Relaxed structures: InGa2As3

Hydrostatic pressure was applied to InGa2As3. The atoms and the lattice relaxed at each pressure.

InGa2As3 (Imm2), at 0.5 GPa, relaxed in PBEsol:
{"group": "Imm2", "cell": {"a": 4.087, "b": 12.263, "c": 5.791}, "sites": [["As", "2a", 0, 0, 0.7765], ["As", "4d", 0, 0.3252, 0.7373], ["Ga", "4d", 0, 0.169, 0.9998], ["In", "2b", 0, 0.5, 0.9992]]}

InGa2As3 (Imm2), at 1 GPa, relaxed in PBEsol:
{"group": "Imm2", "cell": {"a": 4.076, "b": 12.233, "c": 5.777}, "sites": [["As", "2a", 0, 0, 0.7766], ["As", "4d", 0, 0.3252, 0.7373], ["Ga", "4d", 0, 0.169, 0.9999], ["In", "2b", 0, 0.5, 0.9991]]}

InGa2As3 (Imm2), at 1.5 GPa, relaxed in PBEsol:
{"group": "Imm2", "cell": {"a": 4.066, "b": 12.203, "c": 5.764}, "sites": [["As", "2a", 0, 0, 0.7767], ["As", "4d", 0, 0.3252, 0.7372], ["Ga", "4d", 0, 0.169, 0], ["In", "2b", 0, 0.5, 0.9989]]}

InGa2As3 (Imm2), at 2 GPa, relaxed in PBEsol:
{"group": "Imm2", "cell": {"a": 4.057, "b": 12.175, "c": 5.751}, "sites": [["As", "2a", 0, 0, 0.2232], ["As", "4d", 0, 0.3251, 0.2628], ["Ga", "4d", 0, 0.169, 0], ["In", "2b", 0, 0.5, 0.0012]]}
